Relaxed structures: VB2

A uniaxial stress strained VB2 along [0001]. Positive strain is tensile. The atoms and the rest of the lattice relaxed, so that the only stress is the imposed one.

VB2 (P6/mmm), -1.5% uniaxial strain along [0001], relaxed in r2SCAN (our DFT code):
{"group": "P6/mmm", "cell": {"a": 2.992, "c": 2.969}, "sites": [["B", "2d", "1/3", "2/3", 0.5], ["V", "1a", 0, 0, 0]]}

VB2 (P6/mmm), -1.5% uniaxial strain along [0001], relaxed in PBEsol (VASP):
{"group": "P6/mmm", "cell": {"a": 2.99, "c": 2.944}, "sites": [["B", "2d", "1/3", "2/3", 0.5], ["V", "1a", 0, 0, 0]]}

VB2 (P6/mmm), -1.5% uniaxial strain along [0001], relaxed in N12 (VASP):
{"group": "P6/mmm", "cell": {"a": 2.987, "c": 2.966}, "sites": [["B", "2d", "1/3", "2/3", 0.5], ["V", "1a", 0, 0, 0]]}

VB2 (P6/mmm), -1.5% uniaxial strain along [0001], relaxed in LDA (our DFT code):
{"group": "P6/mmm", "cell": {"a": 2.965, "c": 2.919}, "sites": [["B", "2d", "1/3", "2/3", 0.5], ["V", "1a", 0, 0, 0]]}

VB2 (P6/mmm), -1.5% uniaxial strain along [0001], relaxed in HSE06 (our DFT code):
{"group": "P6/mmm", "cell": {"a": 2.982, "c": 2.934}, "sites": [["B", "2d", "1/3", "2/3", 0.5], ["V", "1a", 0, 0, 0]]}

VB2 (P6/mmm), +1.5% uniaxial strain along [0001], relaxed in r2SCAN (our DFT code):
{"group": "P6/mmm", "cell": {"a": 2.979, "c": 3.059}, "sites": [["B", "2d", "1/3", "2/3", 0.5], ["V", "1a", 0, 0, 0]]}

VB2 (P6/mmm), +1.5% uniaxial strain along [0001], relaxed in PBEsol (VASP):
{"group": "P6/mmm", "cell": {"a": 2.976, "c": 3.034}, "sites": [["B", "2d", "1/3", "2/3", 0.5], ["V", "1a", 0, 0, 0]]}

VB2 (P6/mmm), +1.5% uniaxial strain along [0001], relaxed in N12 (VASP):
{"group": "P6/mmm", "cell": {"a": 2.972, "c": 3.057}, "sites": [["B", "2d", "1/3", "2/3", 0.5], ["V", "1a", 0, 0, 0]]}

VB2 (P6/mmm), +1.5% uniaxial strain along [0001], relaxed in LDA (our DFT code):
{"group": "P6/mmm", "cell": {"a": 2.951, "c": 3.008}, "sites": [["B", "2d", "1/3", "2/3", 0.5], ["V", "1a", 0, 0, 0]]}

VB2 (P6/mmm), +1.5% uniaxial strain along [0001], relaxed in HSE06 (our DFT code):
{"group": "P6/mmm", "cell": {"a": 2.97, "c": 3.024}, "sites": [["B", "2d", "1/3", "2/3", 0.5], ["V", "1a", 0, 0, 0]]}

VB2 (P6/mmm), +3% uniaxial strain along [0001], relaxed in r2SCAN (our DFT code):
{"group": "P6/mmm", "cell": {"a": 2.973, "c": 3.105}, "sites": [["B", "2d", "1/3", "2/3", 0.5], ["V", "1a", 0, 0, 0]]}

VB2 (P6/mmm), +3% uniaxial strain along [0001], relaxed in PBEsol (VASP):
{"group": "P6/mmm", "cell": {"a": 2.969, "c": 3.079}, "sites": [["B", "2d", "1/3", "2/3", 0.5], ["V", "1a", 0, 0, 0]]}

VB2 (P6/mmm), +3% uniaxial strain along [0001], relaxed in N12 (VASP):
{"group": "P6/mmm", "cell": {"a": 2.965, "c": 3.102}, "sites": [["B", "2d", "1/3", "2/3", 0.5], ["V", "1a", 0, 0, 0]]}

VB2 (P6/mmm), +3% uniaxial strain along [0001], relaxed in LDA (our DFT code):
{"group": "P6/mmm", "cell": {"a": 2.944, "c": 3.053}, "sites": [["B", "2d", "1/3", "2/3", 0.5], ["V", "1a", 0, 0, 0]]}

VB2 (P6/mmm), +3% uniaxial strain along [0001], relaxed in HSE06 (our DFT code):
{"group": "P6/mmm", "cell": {"a": 2.964, "c": 3.068}, "sites": [["B", "2d", "1/3", "2/3", 0.5], ["V", "1a", 0, 0, 0]]}

VB2 (P6/mmm), +3% uniaxial strain along [0001], other dimensions held, relaxed in r2SCAN (our DFT code):
{"group": "P6/mmm", "cell": {"a": 2.985, "c": 3.105}, "sites": [["B", "2d", "1/3", "2/3", 0.5], ["V", "1a", 0, 0, 0]]}

VB2 (P6/mmm), +3% uniaxial strain along [0001], other dimensions held, relaxed in PBEsol (VASP):
{"group": "P6/mmm", "cell": {"a": 2.983, "c": 3.079}, "sites": [["B", "2d", "1/3", "2/3", 0.5], ["V", "1a", 0, 0, 0]]}

VB2 (P6/mmm), +3% uniaxial strain along [0001], other dimensions held, relaxed in N12 (VASP):
{"group": "P6/mmm", "cell": {"a": 2.98, "c": 3.102}, "sites": [["B", "2d", "1/3", "2/3", 0.5], ["V", "1a", 0, 0, 0]]}

VB2 (P6/mmm), +3% uniaxial strain along [0001], other dimensions held, relaxed in LDA (our DFT code):
{"group": "P6/mmm", "cell": {"a": 2.958, "c": 3.053}, "sites": [["B", "2d", "1/3", "2/3", 0.5], ["V", "1a", 0, 0, 0]]}

VB2 (P6/mmm), +3% uniaxial strain along [0001], other dimensions held, relaxed in HSE06 (our DFT code):
{"group": "P6/mmm", "cell": {"a": 2.976, "c": 3.068}, "sites": [["B", "2d", "1/3", "2/3", 0.5], ["V", "1a", 0, 0, 0]]}
